Ti7Cr6 (R-3m)

The starting structure is a calculated one from the Open Quantum Materials Database.

We optimised the atoms and lattice with plane-wave r2SCAN in VASP, keeping the symmetry. We then ran RPA@r2SCAN (VASP) on the result. For comparison we relaxed it with PBEsol (GPAW).

Computing times, on virtual CPUs of a shared Intel Xeon server
Method | k-points | One run
r2SCAN (VASP) | 7×7×7 | not given
r2SCAN (GPAW) | 7×7×7 | 37 min on 8 CPUs
PBEsol (GPAW) | 7×7×7 | 12 min on 8 CPUs
SCAN+rVV10 (VASP) | 7×7×7 | not given
r2SCAN+rVV10 (VASP) | 7×7×7 | not given
RPA@r2SCAN (VASP) | n/a | not given
One run is the wall time to compute the 13-atom cell from scratch, at fixed geometry with those k-points, plus any analysis of its bands, orbitals and charges, which differs between methods. The RPA's time for a cell covers about twenty starts of its program, on the primitive cell and several k-meshes, which count as one run.

The properties listed below are for a state with no moment on Cr. The RPA's numerical error is about 5 meV per atom in a crystal with a clear gap and 15 in one without, or at times three times that, so it doesn't resolve smaller differences. Its formation energies count from magnetic elements whose own energies can be 0.1 to 0.2 eV per atom off. The density of states is a broadened average over interpolated bands, and can be 20% or more from the value at the Fermi level itself.

The crystal is trigonal (R-3m). Its primitive cell in extended XYZ format, in Å:
13
Lattice="4.7942 0 0 -2.3971 -4.1519 0 0 2.768 -9.2646" pbc="T T T"
Ti 0 0 0
Ti 2.397 -1.384 -4.618
Ti 0 0 -4.647
Ti 2.397 1.384 -8.736
Ti 0 -2.768 -0.529
Ti 2.397 1.384 -5.845
Ti 0 -2.768 -3.419
Cr 1.18 -0.681 -7.142
Cr 1.217 -0.703 -2.123
Cr 0 1.362 -7.142
Cr 2.397 -2.746 -2.123
Cr -1.18 -0.681 -7.142
Cr 3.577 -0.703 -2.123

At 0 K, the machine-learned potential SevenNet-l3i5 finds no imaginary vibration in a supercell of 52 atoms. In r2SCAN it is unstable against its elements.

Formation energy (eV/atom): r2SCAN gives 0.157, PBEsol gives −0.001, RPA@r2SCAN gives 0.033
Volume per atom (Å³): r2SCAN gives 14.19, PBEsol gives 13.90
Density of states within 0.4 eV of E_F (states/eV per atom): r2SCAN gives 1.16, PBEsol gives 1.19

It has no band gap in r2SCAN, and the states at the Fermi level are mainly Ti d and Cr d.